Mg4ZrTiO8 (C2/m)

The starting structure is that of Mg2TiO4 (Imma), with half of the Ti replaced by Zr in one ordered arrangement.

How was it computed?
We optimised the atoms and lattice with plane-wave PBEsol in VASP, keeping the symmetry. We then ran r2SCAN (VASP) on the result. For comparison we relaxed it with the machine-learned potential MACE-MPA-0+D3(BJ).

Computing times, on virtual CPUs of a shared server
Method | k-points | One run
PBEsol (VASP) | 5×5×5 | 4 min on 2 CPUs
r2SCAN (VASP) | 5×5×5 | 6.8 min on 2 CPUs
MACE-MPA-0+D3(BJ) | n/a | under 1 s on 1 CPU
One run is the wall time to compute the 14-atom cell from scratch, at fixed geometry with those k-points, plus any analysis of its bands, orbitals and charges, which differs between methods.

Where are the atoms?
The crystal is monoclinic (C2/m). Its primitive cell in POSCAR format:
Mg4ZrTiO8
1.0
-3.0357 -2.9955 -4.2831
-3.0357 2.9955 -4.2831
6.1325 0 0
O Mg Ti Zr
8 4 1 1
Direct
0.725 0.269 0.7365
0.269 0.725 0.7365
0.2731 0.2731 0.2838
0.2613 0.2613 0.739
0.7387 0.7387 0.261
0.731 0.275 0.2635
0.7269 0.7269 0.7162
0.275 0.731 0.2635
0.1351 0.1351 0.8796
0 0.5 0.5
0.5 0 0.5
0.8649 0.8649 0.1204
0.5 0.5 0.5
0.5 0.5 0

Zr has 6 O at 2.05 to 2.10 Å; Ti has 6 O at 1.94 to 2.01 Å.

What is known of its stability?
At 0 K, MACE-MPA-0+D3(BJ) finds no imaginary vibration at the zone centre.

What does the calculation predict?
Property | Method and value
Band gap (eV) | PBEsol gives 2.99, r2SCAN gives 3.41
Formation energy (eV/atom) | PBEsol gives −3.012, MACE-MPA-0+D3(BJ) gives −3.106
Volume per atom (Å³) | PBEsol gives 11.24, MACE-MPA-0+D3(BJ) gives 11.38
Bulk modulus (GPa) | MACE-MPA-0+D3(BJ) gives 157

In PBEsol the gap is nearly direct; the valence edge is mainly O p; the conduction edge is mainly Ti d.